Hexagonal Sc9V4Fe from first principles

The starting structure is that of Hf9Mo4Fe (P63/mmc), with Mo replaced by V, and Hf replaced by Sc.

Method
VASP relaxed the atoms and the lattice in PBE, with PBE PAW potentials (Sc_sv, V_pv, Fe_pv), a 520 eV cutoff, Gaussian smearing of 0.1 eV and 4×4×3 k-points along the computed cell's own vectors. The spins are collinear and spin–orbit coupling is left out, so no moment has an orbital part. An atom's moment is the part within a sphere round it, so the atoms' moments needn't add up to the cell's. In a test, such moments on V to Ni lay typically 0.2 to 0.4 μB from measured ordered moments. In a test, a search of spin orders like the one below ended with antiparallel spins for three in four known antiferromagnets, and with parallel ones for seven in eight ferromagnets.

Computing times, on virtual CPUs of a shared server
Method | k-points | Work | Runs | Total CPU time
PBE (VASP) | 4×4×3 | 1 cell of 28 atoms, relaxed | 4 | 7.4 h
A total includes any relaxation, mostly from another method's geometry, and further runs for band edges, spin states, other properties or references, whose cells and meshes can differ.

The PBE formation energy is against the pure elements, each relaxed by the same method, and has no fitted corrections. In a test on known compounds, such values lay typically 0.05 eV per atom from measured enthalpies, and over 0.18 in one case of ten.

Results
Property | Method and value
Net spin moment of the 28-atom cell | PBE gives 0.36 μB
Formation energy | PBE gives 0.102 eV/atom
Volume | PBE gives 20.19 Å³ per atom

In PBE the state given has antiparallel spins that don't cancel, and no gap or one of under 0.1 eV. Its spins started with sizes of 2.5 μB on V and 3 μB on Fe. The crystal was first relaxed from a start with parallel spins, and one other pattern of signs was then tried at that geometry. The first state is the one given. The other had no atom with a moment of 0.1 μB or more, with a net moment of 0.00 μB for this cell, and lay within 1 meV per atom of V of it, above or below. So small a difference leaves the true order open. The relaxation kept the symmetry of the atoms and their starting spins. Any distortions of under 0.02 Å were then averaged out.

As the formation energy is positive, the crystal is unstable against its elements in this method.

Structure
The crystal is hexagonal (P63/mmc). Its 28-atom cell in JSON:
{"lattice_angstrom": [[8.5623, 0.0, 0.0], [-4.2811, 7.4151, 0.0], [0.0, 0.0, 8.9045]], "species": ["Sc", "Sc", "Sc", "Sc", "Sc", "Sc", "Sc", "Sc", "Sc", "Sc", "Sc", "Sc", "Sc", "Sc", "Sc", "Sc", "Sc", "Sc", "V", "V", "V", "V", "V", "V", "V", "V", "Fe", "Fe"], "fractional": [[0.2063, 0.7937, 0.4426], [0.2063, 0.4126, 0.4426], [0.5874, 0.7937, 0.4426], [0.7937, 0.2063, 0.5574], [0.7937, 0.5874, 0.5574], [0.4126, 0.2063, 0.5574], [0.7937, 0.2063, 0.9426], [0.7937, 0.5874, 0.9426], [0.4126, 0.2063, 0.9426], [0.2063, 0.7937, 0.0574], [0.2063, 0.4126, 0.0574], [0.5874, 0.7937, 0.0574], [0.5414, 0.4586, 0.25], [0.5414, 0.0828, 0.25], [0.9172, 0.4586, 0.25], [0.4586, 0.5414, 0.75], [0.4586, 0.9172, 0.75], [0.0828, 0.5414, 0.75], [0.9066, 0.0934, 0.25], [0.9066, 0.8131, 0.25], [0.1869, 0.0934, 0.25], [0.0934, 0.9066, 0.75], [0.0934, 0.1869, 0.75], [0.8131, 0.9066, 0.75], [0.0, 0.0, 0.5], [0.0, 0.0, 0.0], [0.3333, 0.6667, 0.25], [0.6667, 0.3333, 0.75]]}

Spin moments in μB, in the same order of atoms:
PBE: 0.01 0.01 0.01 0.01 0.01 0.01 0.01 0.01 0.01 0.01 0.01 0.01 0.01 0.01 0.01 0.01 0.01 0.01 −0.16 −0.16 −0.16 −0.16 −0.16 −0.16 0.60 0.60 −0.06 −0.06